Relaxed structures: SrAg3Ga

In SrAg3Ga, every Sr atom was replaced by Ca, Ba or La. Each began in the structure of SrAg3Ga, and the atoms and the lattice relaxed within its symmetry.

SrAg3Ga (I4mm), relaxed in MS1 (VASP):
{"group": "I4mm", "cell": {"a": 4.761, "c": 9.997}, "sites": [["Ag", "2a", 0, 0, 0.6154], ["Ag", "4b", 0, 0.5, 0.2597], ["Ga", "2a", 0, 0, 0.3619], ["Sr", "2a", 0, 0, 0.0035]]}

CaAg3Ga (I4mm), relaxed in r2SCAN (our DFT code):
{"group": "I4mm", "cell": {"a": 4.197, "c": 11.907}, "sites": [["Ag", "2a", 0, 0, 0.6013], ["Ag", "4b", 0, 0.5, 0.2568], ["Ca", "2a", 0, 0, 0.9965], ["Ga", "2a", 0, 0, 0.3889]]}

CaAg3Ga (I4mm), relaxed in r2SCAN+SOC (our DFT code):
{"group": "I4mm", "cell": {"a": 4.192, "c": 11.92}, "sites": [["Ag", "2a", 0, 0, 0.6012], ["Ag", "4b", 0, 0.5, 0.2567], ["Ca", "2a", 0, 0, 0.9966], ["Ga", "2a", 0, 0, 0.389]]}

CaAg3Ga (I4mm), relaxed in MS1 (VASP):
{"group": "I4mm", "cell": {"a": 4.252, "c": 11.597}, "sites": [["Ag", "2a", 0, 0, 0.6015], ["Ag", "4b", 0, 0.5, 0.2571], ["Ca", "2a", 0, 0, 0.9994], ["Ga", "2a", 0, 0, 0.3851]]}

BaAg3Ga (I4mm), relaxed in r2SCAN+SOC (our DFT code):
{"group": "I4mm", "cell": {"a": 4.889, "c": 10.073}, "sites": [["Ag", "2a", 0, 0, 0.6183], ["Ag", "4b", 0, 0.5, 0.2607], ["Ba", "2a", 0, 0, 0.0029], ["Ga", "2a", 0, 0, 0.3578]]}

BaAg3Ga (I4mm), relaxed in MS1 (VASP):
{"group": "I4mm", "cell": {"a": 4.851, "c": 10.172}, "sites": [["Ag", "2a", 0, 0, 0.6171], ["Ag", "4b", 0, 0.5, 0.2597], ["Ba", "2a", 0, 0, 0.0023], ["Ga", "2a", 0, 0, 0.3613]]}

LaAg3Ga (I4mm), relaxed in PBEsol (our DFT code):
{"group": "I4mm", "cell": {"a": 4.22, "c": 11.75}, "sites": [["Ag", "2a", 0, 0, 0.6039], ["Ag", "4b", 0, 0.5, 0.2568], ["Ga", "2a", 0, 0, 0.3859], ["La", "2a", 0, 0, 0.9969]]}

LaAg3Ga (I4mm), relaxed in r2SCAN+SOC (our DFT code):
{"group": "I4mm", "cell": {"a": 4.294, "c": 11.781}, "sites": [["Ag", "2a", 0, 0, 0.605], ["Ag", "4b", 0, 0.5, 0.2572], ["Ga", "2a", 0, 0, 0.3851], ["La", "2a", 0, 0, 0.9958]]}

LaAg3Ga (I4mm), relaxed in MS1 (VASP):
{"group": "I4mm", "cell": {"a": 4.296, "c": 11.64}, "sites": [["Ag", "2a", 0, 0, 0.6042], ["Ag", "4b", 0, 0.5, 0.2575], ["Ga", "2a", 0, 0, 0.3852], ["La", "2a", 0, 0, 0.9959]]}

CaAg3Ga (I4mm), held on the lattice of SrAg3Ga, relaxed in r2SCAN (our DFT code):
{"group": "I4mm", "cell": {"a": 4.772, "c": 9.963}, "sites": [["Ag", "2a", 0, 0, 0.6155], ["Ag", "4b", 0, 0.5, 0.2599], ["Ca", "2a", 0, 0, 0.0031], ["Ga", "2a", 0, 0, 0.3618]]}

CaAg3Ga (I4mm), held on the lattice of SrAg3Ga, relaxed in PBEsol (our DFT code):
{"group": "I4mm", "cell": {"a": 4.679, "c": 10.037}, "sites": [["Ag", "2a", 0, 0, 0.614], ["Ag", "4b", 0, 0.5, 0.2588], ["Ca", "2a", 0, 0, 0.0034], ["Ga", "2a", 0, 0, 0.3653]]}

CaAg3Ga (I4mm), held on the lattice of SrAg3Ga, relaxed in r2SCAN+SOC (our DFT code):
{"group": "I4mm", "cell": {"a": 4.775, "c": 9.94}, "sites": [["Ag", "2a", 0, 0, 0.6157], ["Ag", "4b", 0, 0.5, 0.26], ["Ca", "2a", 0, 0, 0.0032], ["Ga", "2a", 0, 0, 0.3613]]}

CaAg3Ga (I4mm), held on the lattice of SrAg3Ga, relaxed in MS1 (VASP):
{"group": "I4mm", "cell": {"a": 4.777, "c": 9.901}, "sites": [["Ag", "2a", 0, 0, 0.6144], ["Ag", "4b", 0, 0.5, 0.2608], ["Ca", "2a", 0, 0, 0.0062], ["Ga", "2a", 0, 0, 0.3582]]}
